Trigonal NbPCl from first principles

The starting structure is that of CrS2 (R-3m), with Cr replaced by Nb and S replaced by equal parts of P and Cl in one ordered arrangement.

Method
Structure relaxed by PBE+D3(BJ) in the program VASP.

Computing times, on virtual CPUs of a shared server
Method | k-points | One run
PBE+D3(BJ) (VASP) | 12×12×12 | 80 s on 1 CPU
LAK (VASP) | 12×12×12 | 5.7 min on 1 CPU
One run is the wall time to compute the 3-atom cell from scratch, at fixed geometry with those k-points, plus any analysis of its bands, orbitals and charges, which differs between methods.

A machine-learned potential finds that this structure, once disturbed, distorts and gains at least 58 meV per atom. The density of states is a broadened average over interpolated bands, and can be 20% or more from the value at the Fermi level itself. The formation energy's elemental references include orthorhombic P. The Fermi velocity is from interpolated bands, which at times puts it 10 to 20% too low.

Properties
Property | PBE+D3(BJ)
Formation energy (eV/atom) | −0.578
Volume per atom (Å³) | 20.40
Density of states at E_F (states/eV per atom) | 0.83
Mean Fermi velocity (10⁵ m/s) | 2.7

It has no band gap in PBE+D3(BJ), and the states at the Fermi level are mainly Nb d. Local-orbital LDA in the program SIESTA disagrees on the formation energy, giving −0.830 eV/atom.

Structure
The crystal is trigonal (R3m). Its primitive cell in JSON:
{"lattice_angstrom": [[-1.663, 2.8804, 0.0], [1.663, 2.8804, 0.0], [-1.663, -0.9601, -6.3886]], "species": ["P", "Cl", "Nb"], "fractional": [[0.5836, 0.8329, 0.2493], [0.4203, 0.1594, 0.739], [0.9961, 0.0078, 0.0117]]}